Relaxed structures: Hf3ZrO8

Biaxial strain was applied to Hf3ZrO8 in the (100) plane. Positive strain is tensile. The atoms and the rest of the lattice relaxed, so that the only stress is the imposed one.

Hf3ZrO8 (P-4m2), -0.5% biaxial strain in the (100) plane, relaxed in PBE (Quantum ESPRESSO):
{"group": "Pmm2", "cell": {"a": 3.589, "b": 3.621, "c": 10.449}, "sites": [["Hf", "1a", 0, 0, 0.2499], ["Hf", "1a", 0, 0, 0.7509], ["Hf", "1d", 0.5, 0.5, 0.9997], ["O", "1b", 0, 0.5, 0.0986], ["O", "1b", 0, 0.5, 0.3475], ["O", "1b", 0, 0.5, 0.5994], ["O", "1b", 0, 0.5, 0.8487], ["O", "1c", 0.5, 0, 0.151], ["O", "1c", 0.5, 0, 0.4009], ["O", "1c", 0.5, 0, 0.6521], ["O", "1c", 0.5, 0, 0.9018], ["Zr", "1d", 0.5, 0.5, 0.4997]]}

Hf3ZrO8 (P-4m2), -1% biaxial strain in the (100) plane, relaxed in PBE (Quantum ESPRESSO):
{"group": "Pmm2", "cell": {"a": 3.571, "b": 3.636, "c": 10.396}, "sites": [["Hf", "1a", 0, 0, 0.2503], ["Hf", "1a", 0, 0, 0.7512], ["Hf", "1d", 0.5, 0.5, 0.9994], ["O", "1b", 0, 0.5, 0.0996], ["O", "1b", 0, 0.5, 0.3482], ["O", "1b", 0, 0.5, 0.6005], ["O", "1b", 0, 0.5, 0.8493], ["O", "1c", 0.5, 0, 0.1499], ["O", "1c", 0.5, 0, 0.4002], ["O", "1c", 0.5, 0, 0.651], ["O", "1c", 0.5, 0, 0.9011], ["Zr", "1d", 0.5, 0.5, 0.4994]]}

Hf3ZrO8 (P-4m2), -1.5% biaxial strain in the (100) plane, relaxed in PBE (Quantum ESPRESSO):
{"group": "Pmm2", "cell": {"a": 3.553, "b": 3.65, "c": 10.344}, "sites": [["Hf", "1a", 0, 0, 0.2507], ["Hf", "1a", 0, 0, 0.7515], ["Hf", "1d", 0.5, 0.5, 0.9991], ["O", "1b", 0, 0.5, 0.1008], ["O", "1b", 0, 0.5, 0.3489], ["O", "1b", 0, 0.5, 0.6017], ["O", "1b", 0, 0.5, 0.8499], ["O", "1c", 0.5, 0, 0.1487], ["O", "1c", 0.5, 0, 0.3995], ["O", "1c", 0.5, 0, 0.6498], ["O", "1c", 0.5, 0, 0.9004], ["Zr", "1d", 0.5, 0.5, 0.4991]]}

Hf3ZrO8 (P-4m2), -1.5% biaxial strain in the (100) plane, other dimensions held, relaxed in PBE (Quantum ESPRESSO):
{"group": "Pmm2", "cell": {"a": 3.553, "b": 3.607, "c": 10.344}, "sites": [["Hf", "1a", 0, 0, 0.2502], ["Hf", "1a", 0, 0, 0.751], ["Hf", "1d", 0.5, 0.5, 0.9995], ["O", "1b", 0, 0.5, 0.1014], ["O", "1b", 0, 0.5, 0.3499], ["O", "1b", 0, 0.5, 0.6023], ["O", "1b", 0, 0.5, 0.851], ["O", "1c", 0.5, 0, 0.1482], ["O", "1c", 0.5, 0, 0.3984], ["O", "1c", 0.5, 0, 0.6492], ["O", "1c", 0.5, 0, 0.8994], ["Zr", "1d", 0.5, 0.5, 0.4995]]}
